Relaxed structures: ScZrS

In ScZrS, one Sc atom in 8 was replaced by Mo, In or Sb. All runs used one cell of 24 atoms, in which the atoms and the lattice relaxed.

ScZrS (P4/nmm), relaxed in PBEsol:
{"group": "P4/nmm", "origin": 2, "cell": {"a": 3.586, "c": 9.12}, "sites": [["S", "2c", 0.25, 0.25, 0.8711], ["Sc", "2c", 0.25, 0.25, 0.1502], ["Zr", "2c", 0.25, 0.25, 0.5908]]}

ScZrS (P4/nmm), relaxed in r2SCAN+SOC:
{"group": "P4/nmm", "origin": 2, "cell": {"a": 3.639, "c": 9.146}, "sites": [["S", "2c", 0.25, 0.25, 0.8722], ["Sc", "2c", 0.25, 0.25, 0.1567], ["Zr", "2c", 0.25, 0.25, 0.5892]]}

ScZrS (P4/nmm), relaxed in HSE06:
{"group": "P4/nmm", "origin": 2, "cell": {"a": 3.621, "c": 9.169}, "sites": [["S", "2c", 0.25, 0.25, 0.8715], ["Sc", "2c", 0.25, 0.25, 0.1506], ["Zr", "2c", 0.25, 0.25, 0.5911]]}

ScZrS (P4/nmm), relaxed in HISS:
{"group": "P4/nmm", "origin": 2, "cell": {"a": 3.62, "c": 9.156}, "sites": [["S", "2c", 0.25, 0.25, 0.8719], ["Sc", "2c", 0.25, 0.25, 0.1517], ["Zr", "2c", 0.25, 0.25, 0.5912]]}

Mo substituting for Sc in ScZrS (P4/nmm), 1 in 8, relaxed in r2SCAN (doubtful):
{"group": "I4mm", "cell": {"a": 7.204, "c": 18.384}, "sites": [["Mo", "2a", 0, 0, 0.1005], ["S", "2a", 0, 0, 0.4418], ["S", "2a", 0, 0, 0.9359], ["S", "4b", 0, 0.5, 0.4344], ["S", "8c", 0.2411, 0.2411, 0.0625], ["Sc", "2a", 0, 0, 0.587], ["Sc", "4b", 0, 0.5, 0.0761], ["Sc", "8c", 0.2499, 0.2499, 0.4191], ["Zr", "2a", 0, 0, 0.2984], ["Zr", "2a", 0, 0, 0.7907], ["Zr", "4b", 0, 0.5, 0.2937], ["Zr", "8c", 0.2403, 0.2403, 0.2027]]}

Mo substituting for Sc in ScZrS (P4/nmm), 1 in 8, relaxed in r2SCAN+SOC:
{"group": "I4mm", "cell": {"a": 7.204, "c": 18.384}, "sites": [["Mo", "2a", 0, 0, 0.1005], ["S", "2a", 0, 0, 0.4417], ["S", "2a", 0, 0, 0.9359], ["S", "4b", 0, 0.5, 0.4345], ["S", "8c", 0.2412, 0.2412, 0.0625], ["Sc", "2a", 0, 0, 0.587], ["Sc", "4b", 0, 0.5, 0.0761], ["Sc", "8c", 0.2499, 0.2499, 0.419], ["Zr", "2a", 0, 0, 0.2985], ["Zr", "2a", 0, 0, 0.7907], ["Zr", "4b", 0, 0.5, 0.2937], ["Zr", "8c", 0.2403, 0.2403, 0.2027]]}

Mo substituting for Sc in ScZrS (P4/nmm), 1 in 8, relaxed in HSE06:
{"group": "I4mm", "cell": {"a": 7.157, "c": 18.484}, "sites": [["Mo", "2a", 0, 0, 0.0994], ["S", "2a", 0, 0, 0.4403], ["S", "2a", 0, 0, 0.9396], ["S", "4b", 0, 0.5, 0.4338], ["S", "8c", 0.2409, 0.2409, 0.063], ["Sc", "2a", 0, 0, 0.5808], ["Sc", "4b", 0, 0.5, 0.0709], ["Sc", "8c", 0.2495, 0.2495, 0.4223], ["Zr", "2a", 0, 0, 0.298], ["Zr", "2a", 0, 0, 0.7943], ["Zr", "4b", 0, 0.5, 0.2954], ["Zr", "8c", 0.2433, 0.2433, 0.2016]]}

Mo substituting for Sc in ScZrS (P4/nmm), 1 in 8, relaxed in HISS:
{"group": "I4mm", "cell": {"a": 7.16, "c": 18.477}, "sites": [["Mo", "2a", 0, 0, 0.0995], ["S", "2a", 0, 0, 0.4408], ["S", "2a", 0, 0, 0.9379], ["S", "4b", 0, 0.5, 0.4342], ["S", "8c", 0.242, 0.242, 0.0632], ["Sc", "2a", 0, 0, 0.581], ["Sc", "4b", 0, 0.5, 0.0709], ["Sc", "8c", 0.2497, 0.2497, 0.4217], ["Zr", "2a", 0, 0, 0.2989], ["Zr", "2a", 0, 0, 0.7936], ["Zr", "4b", 0, 0.5, 0.2957], ["Zr", "8c", 0.2421, 0.2421, 0.2018]]}

In substituting for Sc in ScZrS (P4/nmm), 1 in 8, relaxed in r2SCAN (doubtful):
{"group": "I4mm", "cell": {"a": 7.308, "c": 18.481}, "sites": [["In", "2a", 0, 0, 0.1376], ["S", "2a", 0, 0, 0.429], ["S", "2a", 0, 0, 0.9423], ["S", "4b", 0, 0.5, 0.431], ["S", "8c", 0.249, 0.249, 0.5617], ["Sc", "2a", 0, 0, 0.566], ["Sc", "4b", 0, 0.5, 0.0696], ["Sc", "8c", 0.2483, 0.2483, 0.9226], ["Zr", "2a", 0, 0, 0.2906], ["Zr", "2a", 0, 0, 0.8028], ["Zr", "4b", 0, 0.5, 0.2914], ["Zr", "8c", 0.2305, 0.2305, 0.7026]]}

In substituting for Sc in ScZrS (P4/nmm), 1 in 8, relaxed in PBEsol:
{"group": "I4mm", "cell": {"a": 7.203, "c": 18.327}, "sites": [["In", "2a", 0, 0, 0.1357], ["S", "2a", 0, 0, 0.4284], ["S", "2a", 0, 0, 0.9455], ["S", "4b", 0, 0.5, 0.4303], ["S", "8c", 0.2493, 0.2493, 0.0617], ["Sc", "2a", 0, 0, 0.5646], ["Sc", "4b", 0, 0.5, 0.068], ["Sc", "8c", 0.2488, 0.2488, 0.924], ["Zr", "2a", 0, 0, 0.2906], ["Zr", "2a", 0, 0, 0.8052], ["Zr", "4b", 0, 0.5, 0.2917], ["Zr", "8c", 0.2292, 0.2292, 0.7018]]}

In substituting for Sc in ScZrS (P4/nmm), 1 in 8, relaxed in r2SCAN+SOC:
{"group": "I4mm", "cell": {"a": 7.31, "c": 18.475}, "sites": [["In", "2a", 0, 0, 0.1378], ["S", "2a", 0, 0, 0.429], ["S", "2a", 0, 0, 0.9422], ["S", "4b", 0, 0.5, 0.431], ["S", "8c", 0.249, 0.249, 0.5617], ["Sc", "2a", 0, 0, 0.5661], ["Sc", "4b", 0, 0.5, 0.0698], ["Sc", "8c", 0.2483, 0.2483, 0.9225], ["Zr", "2a", 0, 0, 0.2907], ["Zr", "2a", 0, 0, 0.8028], ["Zr", "4b", 0, 0.5, 0.2914], ["Zr", "8c", 0.2306, 0.2306, 0.7026]]}

In substituting for Sc in ScZrS (P4/nmm), 1 in 8, relaxed in HSE06:
{"group": "I4mm", "cell": {"a": 7.279, "c": 18.46}, "sites": [["In", "2a", 0, 0, 0.1387], ["S", "2a", 0, 0, 0.4284], ["S", "2a", 0, 0, 0.9435], ["S", "4b", 0, 0.5, 0.4314], ["S", "8c", 0.2488, 0.2488, 0.5614], ["Sc", "2a", 0, 0, 0.5633], ["Sc", "4b", 0, 0.5, 0.0695], ["Sc", "8c", 0.249, 0.249, 0.9229], ["Zr", "2a", 0, 0, 0.2906], ["Zr", "2a", 0, 0, 0.8042], ["Zr", "4b", 0, 0.5, 0.292], ["Zr", "8c", 0.2292, 0.2292, 0.7021]]}

In substituting for Sc in ScZrS (P4/nmm), 1 in 8, relaxed in HISS:
{"group": "I4mm", "cell": {"a": 7.281, "c": 18.427}, "sites": [["In", "2a", 0, 0, 0.1394], ["S", "2a", 0, 0, 0.4287], ["S", "2a", 0, 0, 0.9428], ["S", "4b", 0, 0.5, 0.4323], ["S", "8c", 0.2479, 0.2479, 0.561], ["Sc", "2a", 0, 0, 0.5639], ["Sc", "4b", 0, 0.5, 0.0712], ["Sc", "8c", 0.2486, 0.2486, 0.9216], ["Zr", "2a", 0, 0, 0.2906], ["Zr", "2a", 0, 0, 0.8037], ["Zr", "4b", 0, 0.5, 0.2922], ["Zr", "8c", 0.2298, 0.2298, 0.7023]]}

Sb substituting for Sc in ScZrS (P4/nmm), 1 in 8, relaxed in r2SCAN:
{"group": "I4mm", "cell": {"a": 7.289, "c": 19.053}, "sites": [["S", "2a", 0, 0, 0.4315], ["S", "2a", 0, 0, 0.9344], ["S", "4b", 0, 0.5, 0.4294], ["S", "8c", 0.2443, 0.2443, 0.5604], ["Sb", "2a", 0, 0, 0.1538], ["Sc", "2a", 0, 0, 0.5649], ["Sc", "4b", 0, 0.5, 0.0618], ["Sc", "8c", 0.2487, 0.2487, 0.926], ["Zr", "2a", 0, 0, 0.3001], ["Zr", "2a", 0, 0, 0.7983], ["Zr", "4b", 0, 0.5, 0.2942], ["Zr", "8c", 0.2373, 0.2373, 0.7002]]}

Sb substituting for Sc in ScZrS (P4/nmm), 1 in 8, relaxed in PBEsol:
{"group": "I4mm", "cell": {"a": 7.186, "c": 18.828}, "sites": [["S", "2a", 0, 0, 0.4306], ["S", "2a", 0, 0, 0.9378], ["S", "4b", 0, 0.5, 0.4285], ["S", "8c", 0.2473, 0.2473, 0.5607], ["Sb", "2a", 0, 0, 0.1514], ["Sc", "2a", 0, 0, 0.5635], ["Sc", "4b", 0, 0.5, 0.0611], ["Sc", "8c", 0.2491, 0.2491, 0.9275], ["Zr", "2a", 0, 0, 0.2986], ["Zr", "2a", 0, 0, 0.801], ["Zr", "4b", 0, 0.5, 0.2938], ["Zr", "8c", 0.2338, 0.2338, 0.6993]]}

Sb substituting for Sc in ScZrS (P4/nmm), 1 in 8, relaxed in r2SCAN+SOC:
{"group": "I4mm", "cell": {"a": 7.29, "c": 19.047}, "sites": [["S", "2a", 0, 0, 0.4315], ["S", "2a", 0, 0, 0.9344], ["S", "4b", 0, 0.5, 0.4294], ["S", "8c", 0.2443, 0.2443, 0.5604], ["Sb", "2a", 0, 0, 0.1537], ["Sc", "2a", 0, 0, 0.5649], ["Sc", "4b", 0, 0.5, 0.0619], ["Sc", "8c", 0.2487, 0.2487, 0.9259], ["Zr", "2a", 0, 0, 0.3], ["Zr", "2a", 0, 0, 0.7983], ["Zr", "4b", 0, 0.5, 0.2942], ["Zr", "8c", 0.2374, 0.2374, 0.7002]]}

Sb substituting for Sc in ScZrS (P4/nmm), 1 in 8, relaxed in HSE06:
{"group": "I4mm", "cell": {"a": 7.258, "c": 19.04}, "sites": [["S", "2a", 0, 0, 0.431], ["S", "2a", 0, 0, 0.9341], ["S", "4b", 0, 0.5, 0.4292], ["S", "8c", 0.2443, 0.2443, 0.5606], ["Sb", "2a", 0, 0, 0.1529], ["Sc", "2a", 0, 0, 0.564], ["Sc", "4b", 0, 0.5, 0.0603], ["Sc", "8c", 0.2491, 0.2491, 0.927], ["Zr", "2a", 0, 0, 0.2993], ["Zr", "2a", 0, 0, 0.7981], ["Zr", "4b", 0, 0.5, 0.2948], ["Zr", "8c", 0.2391, 0.2391, 0.7004]]}

Sb substituting for Sc in ScZrS (P4/nmm), 1 in 8, relaxed in HISS:
{"group": "I4mm", "cell": {"a": 7.268, "c": 18.97}, "sites": [["S", "2a", 0, 0, 0.4315], ["S", "2a", 0, 0, 0.9341], ["S", "4b", 0, 0.5, 0.43], ["S", "8c", 0.2427, 0.2427, 0.5602], ["Sb", "2a", 0, 0, 0.1525], ["Sc", "2a", 0, 0, 0.5652], ["Sc", "4b", 0, 0.5, 0.0615], ["Sc", "8c", 0.2484, 0.2484, 0.9256], ["Zr", "2a", 0, 0, 0.2995], ["Zr", "2a", 0, 0, 0.7974], ["Zr", "4b", 0, 0.5, 0.2951], ["Zr", "8c", 0.241, 0.241, 0.7009]]}
